Relaxed structures: Ni2AuIn2

In Ni2AuIn2, one Ni atom in 12 (next to 6 Au, 2 In and 3 Ni) was replaced by Cu or Ag. All runs used one cell of 30 atoms, in which the atoms and the lattice relaxed.

Ni2AuIn2 (P3m1), relaxed in r2SCAN:
{"group": "P3m1", "cell": {"a": 4.31, "c": 10.528}, "sites": [["Au", "1a", 0, 0, 0.4912], ["Au", "1b", "1/3", "2/3", 0.3254], ["In", "1a", 0, 0, 0.0019], ["In", "1b", "1/3", "2/3", 0.8238], ["In", "1c", "2/3", "1/3", 0.1845], ["In", "1c", "2/3", "1/3", 0.6707], ["Ni", "1b", "1/3", "2/3", 0.0717], ["Ni", "1b", "1/3", "2/3", 0.5726], ["Ni", "1c", "2/3", "1/3", 0.4281], ["Ni", "1c", "2/3", "1/3", 0.9302]]}

Ni2AuIn2 (P3m1), relaxed in PBEsol:
{"group": "P3m1", "cell": {"a": 4.284, "c": 10.478}, "sites": [["Au", "1a", 0, 0, 0.5102], ["Au", "1c", "2/3", "1/3", 0.6742], ["In", "1a", 0, 0, 0.9979], ["In", "1b", "1/3", "2/3", 0.3292], ["In", "1b", "1/3", "2/3", 0.8147], ["In", "1c", "2/3", "1/3", 0.1767], ["Ni", "1b", "1/3", "2/3", 0.0696], ["Ni", "1b", "1/3", "2/3", 0.5715], ["Ni", "1c", "2/3", "1/3", 0.4279], ["Ni", "1c", "2/3", "1/3", 0.9281]]}

Ni2AuIn2 (P3m1), relaxed in r2SCAN+SOC:
{"group": "P3m1", "cell": {"a": 4.303, "c": 10.528}, "sites": [["Au", "1a", 0, 0, 0.4901], ["Au", "1b", "1/3", "2/3", 0.3257], ["In", "1a", 0, 0, 0.0021], ["In", "1b", "1/3", "2/3", 0.8235], ["In", "1c", "2/3", "1/3", 0.1852], ["In", "1c", "2/3", "1/3", 0.6705], ["Ni", "1b", "1/3", "2/3", 0.0721], ["Ni", "1b", "1/3", "2/3", 0.5722], ["Ni", "1c", "2/3", "1/3", 0.4281], ["Ni", "1c", "2/3", "1/3", 0.9304]]}

Ni2AuIn2 (P3m1), relaxed in HSE06:
{"group": "P3m1", "cell": {"a": 4.318, "c": 10.524}, "sites": [["Au", "1a", 0, 0, 0.4908], ["Au", "1b", "1/3", "2/3", 0.3271], ["In", "1a", 0, 0, 0.0014], ["In", "1b", "1/3", "2/3", 0.8251], ["In", "1c", "2/3", "1/3", 0.1831], ["In", "1c", "2/3", "1/3", 0.669], ["Ni", "1b", "1/3", "2/3", 0.0717], ["Ni", "1b", "1/3", "2/3", 0.5763], ["Ni", "1c", "2/3", "1/3", 0.4258], ["Ni", "1c", "2/3", "1/3", 0.9296]]}

Ni2AuIn2 (P3m1), relaxed in HSEsol:
{"group": "P3m1", "cell": {"a": 4.265, "c": 10.41}, "sites": [["Au", "1a", 0, 0, 0.4906], ["Au", "1b", "1/3", "2/3", 0.3274], ["In", "1a", 0, 0, 0.0016], ["In", "1b", "1/3", "2/3", 0.825], ["In", "1c", "2/3", "1/3", 0.1832], ["In", "1c", "2/3", "1/3", 0.6689], ["Ni", "1b", "1/3", "2/3", 0.072], ["Ni", "1b", "1/3", "2/3", 0.5761], ["Ni", "1c", "2/3", "1/3", 0.4258], ["Ni", "1c", "2/3", "1/3", 0.9295]]}

Cu substituting for Ni (next to 6 Au, 2 In and 3 Ni) in Ni2AuIn2 (P3m1), 1 in 12, relaxed in r2SCAN:
{"group": "P31m", "cell": {"a": 7.471, "c": 10.552}, "sites": [["Au", "3c", 0, 0.3349, 0.6752], ["Au", "3c", 0, 0.6656, 0.507], ["Cu", "1a", 0, 0, 0.5735], ["In", "1a", 0, 0, 0.328], ["In", "1a", 0, 0, 0.8196], ["In", "2b", "1/3", "2/3", 0.3289], ["In", "2b", "1/3", "2/3", 0.8155], ["In", "3c", 0, 0.3339, 0.1761], ["In", "3c", 0, 0.6668, 0.9983], ["Ni", "1a", 0, 0, 0.0715], ["Ni", "2b", "1/3", "2/3", 0.0696], ["Ni", "2b", "1/3", "2/3", 0.5715], ["Ni", "3c", 0, 0.3337, 0.9288], ["Ni", "3c", 0, 0.3339, 0.4268]]}

Cu substituting for Ni (next to 6 Au, 2 In and 3 Ni) in Ni2AuIn2 (P3m1), 1 in 12, relaxed in PBEsol:
{"group": "P31m", "cell": {"a": 7.426, "c": 10.5}, "sites": [["Au", "3c", 0, 0.3349, 0.6747], ["Au", "3c", 0, 0.666, 0.5086], ["Cu", "1a", 0, 0, 0.5735], ["In", "1a", 0, 0, 0.3282], ["In", "1a", 0, 0, 0.8187], ["In", "2b", "1/3", "2/3", 0.3287], ["In", "2b", "1/3", "2/3", 0.8146], ["In", "3c", 0, 0.3339, 0.1765], ["In", "3c", 0, 0.6669, 0.9981], ["Ni", "1a", 0, 0, 0.0713], ["Ni", "2b", "1/3", "2/3", 0.0693], ["Ni", "2b", "1/3", "2/3", 0.571], ["Ni", "3c", 0, 0.3338, 0.9285], ["Ni", "3c", 0, 0.3343, 0.4273]]}

Cu substituting for Ni (next to 6 Au, 2 In and 3 Ni) in Ni2AuIn2 (P3m1), 1 in 12, relaxed in r2SCAN+SOC:
{"group": "P31m", "cell": {"a": 7.458, "c": 10.55}, "sites": [["Au", "3c", 0, 0.3349, 0.6749], ["Au", "3c", 0, 0.6655, 0.5083], ["Cu", "1a", 0, 0, 0.5734], ["In", "1a", 0, 0, 0.328], ["In", "1a", 0, 0, 0.8188], ["In", "2b", "1/3", "2/3", 0.3291], ["In", "2b", "1/3", "2/3", 0.8147], ["In", "3c", 0, 0.334, 0.1763], ["In", "3c", 0, 0.6669, 0.9981], ["Ni", "1a", 0, 0, 0.0712], ["Ni", "2b", "1/3", "2/3", 0.0693], ["Ni", "2b", "1/3", "2/3", 0.5716], ["Ni", "3c", 0, 0.3337, 0.4271], ["Ni", "3c", 0, 0.3339, 0.9284]]}

Cu substituting for Ni (next to 6 Au, 2 In and 3 Ni) in Ni2AuIn2 (P3m1), 1 in 12, relaxed in HSE06:
{"group": "P31m", "cell": {"a": 7.487, "c": 10.555}, "sites": [["Au", "3c", 0, 0.3345, 0.6736], ["Au", "3c", 0, 0.6638, 0.5072], ["Cu", "1a", 0, 0, 0.5736], ["In", "1a", 0, 0, 0.3271], ["In", "1a", 0, 0, 0.8214], ["In", "2b", "1/3", "2/3", 0.3314], ["In", "2b", "1/3", "2/3", 0.8171], ["In", "3c", 0, 0.3347, 0.1747], ["In", "3c", 0, 0.6668, 0.9988], ["Ni", "1a", 0, 0, 0.0718], ["Ni", "2b", "1/3", "2/3", 0.0705], ["Ni", "2b", "1/3", "2/3", 0.5744], ["Ni", "3c", 0, 0.3318, 0.4232], ["Ni", "3c", 0, 0.3337, 0.9289]]}

Cu substituting for Ni (next to 6 Au, 2 In and 3 Ni) in Ni2AuIn2 (P3m1), 1 in 12, relaxed in HSEsol:
{"group": "P31m", "cell": {"a": 7.393, "c": 10.439}, "sites": [["Au", "3c", 0, 0.3343, 0.6734], ["Au", "3c", 0, 0.6642, 0.5077], ["Cu", "1a", 0, 0, 0.5738], ["In", "1a", 0, 0, 0.3275], ["In", "1a", 0, 0, 0.821], ["In", "2b", "1/3", "2/3", 0.3313], ["In", "2b", "1/3", "2/3", 0.8169], ["In", "3c", 0, 0.3345, 0.1748], ["In", "3c", 0, 0.6667, 0.9986], ["Ni", "1a", 0, 0, 0.0717], ["Ni", "2b", "1/3", "2/3", 0.0709], ["Ni", "2b", "1/3", "2/3", 0.5743], ["Ni", "3c", 0, 0.3322, 0.4236], ["Ni", "3c", 0, 0.3336, 0.9285]]}

Ag substituting for Ni (next to 6 Au, 2 In and 3 Ni) in Ni2AuIn2 (P3m1), 1 in 12, relaxed in r2SCAN:
{"group": "P31m", "cell": {"a": 7.512, "c": 10.604}, "sites": [["Ag", "1a", 0, 0, 0.5786], ["Au", "3c", 0, 0.3502, 0.6774], ["Au", "3c", 0, 0.6557, 0.497], ["In", "1a", 0, 0, 0.323], ["In", "1a", 0, 0, 0.8276], ["In", "2b", "1/3", "2/3", 0.3291], ["In", "2b", "1/3", "2/3", 0.8181], ["In", "3c", 0, 0.3346, 0.1757], ["In", "3c", 0, 0.6663, 0.9997], ["Ni", "1a", 0, 0, 0.0727], ["Ni", "2b", "1/3", "2/3", 0.0712], ["Ni", "2b", "1/3", "2/3", 0.5723], ["Ni", "3c", 0, 0.3286, 0.4257], ["Ni", "3c", 0, 0.3338, 0.93]]}

Ag substituting for Ni (next to 6 Au, 2 In and 3 Ni) in Ni2AuIn2 (P3m1), 1 in 12, relaxed in PBEsol:
{"group": "P31m", "cell": {"a": 7.467, "c": 10.545}, "sites": [["Ag", "1a", 0, 0, 0.5771], ["Au", "3c", 0, 0.3485, 0.6768], ["Au", "3c", 0, 0.6558, 0.499], ["In", "1a", 0, 0, 0.3225], ["In", "1a", 0, 0, 0.8259], ["In", "2b", "1/3", "2/3", 0.3293], ["In", "2b", "1/3", "2/3", 0.8173], ["In", "3c", 0, 0.3348, 0.1762], ["In", "3c", 0, 0.6664, 0.9994], ["Ni", "1a", 0, 0, 0.0719], ["Ni", "2b", "1/3", "2/3", 0.071], ["Ni", "2b", "1/3", "2/3", 0.5723], ["Ni", "3c", 0, 0.3285, 0.4264], ["Ni", "3c", 0, 0.334, 0.9297]]}

Ag substituting for Ni (next to 6 Au, 2 In and 3 Ni) in Ni2AuIn2 (P3m1), 1 in 12, relaxed in r2SCAN+SOC:
{"group": "P31m", "cell": {"a": 7.501, "c": 10.597}, "sites": [["Ag", "1a", 0, 0, 0.5783], ["Au", "3c", 0, 0.3501, 0.6771], ["Au", "3c", 0, 0.6554, 0.498], ["In", "1a", 0, 0, 0.3229], ["In", "1a", 0, 0, 0.8269], ["In", "2b", "1/3", "2/3", 0.3294], ["In", "2b", "1/3", "2/3", 0.8175], ["In", "3c", 0, 0.3347, 0.1759], ["In", "3c", 0, 0.6663, 0.9995], ["Ni", "1a", 0, 0, 0.0724], ["Ni", "2b", "1/3", "2/3", 0.0711], ["Ni", "2b", "1/3", "2/3", 0.5725], ["Ni", "3c", 0, 0.3284, 0.4261], ["Ni", "3c", 0, 0.334, 0.9296]]}

Ag substituting for Ni (next to 6 Au, 2 In and 3 Ni) in Ni2AuIn2 (P3m1), 1 in 12, relaxed in HSE06:
{"group": "P31m", "cell": {"a": 7.527, "c": 10.607}, "sites": [["Ag", "1a", 0, 0, 0.5778], ["Au", "3c", 0, 0.3486, 0.6761], ["Au", "3c", 0, 0.6545, 0.4984], ["In", "1a", 0, 0, 0.322], ["In", "1a", 0, 0, 0.8287], ["In", "2b", "1/3", "2/3", 0.3316], ["In", "2b", "1/3", "2/3", 0.8195], ["In", "3c", 0, 0.3353, 0.1744], ["In", "3c", 0, 0.6663, 0.0002], ["Ni", "1a", 0, 0, 0.0726], ["Ni", "2b", "1/3", "2/3", 0.072], ["Ni", "2b", "1/3", "2/3", 0.5748], ["Ni", "3c", 0, 0.327, 0.4218], ["Ni", "3c", 0, 0.334, 0.9302]]}

Ag substituting for Ni (next to 6 Au, 2 In and 3 Ni) in Ni2AuIn2 (P3m1), 1 in 12, relaxed in HSEsol:
{"group": "P31m", "cell": {"a": 7.432, "c": 10.49}, "sites": [["Ag", "1a", 0, 0, 0.5776], ["Au", "3c", 0, 0.3478, 0.6757], ["Au", "3c", 0, 0.6546, 0.4991], ["In", "1a", 0, 0, 0.3219], ["In", "1a", 0, 0, 0.8281], ["In", "2b", "1/3", "2/3", 0.3316], ["In", "2b", "1/3", "2/3", 0.8194], ["In", "3c", 0, 0.3353, 0.1744], ["In", "3c", 0, 0.6663, 0.9999], ["Ni", "1a", 0, 0, 0.0725], ["Ni", "2b", "1/3", "2/3", 0.0721], ["Ni", "2b", "1/3", "2/3", 0.575], ["Ni", "3c", 0, 0.327, 0.4223], ["Ni", "3c", 0, 0.334, 0.9297]]}
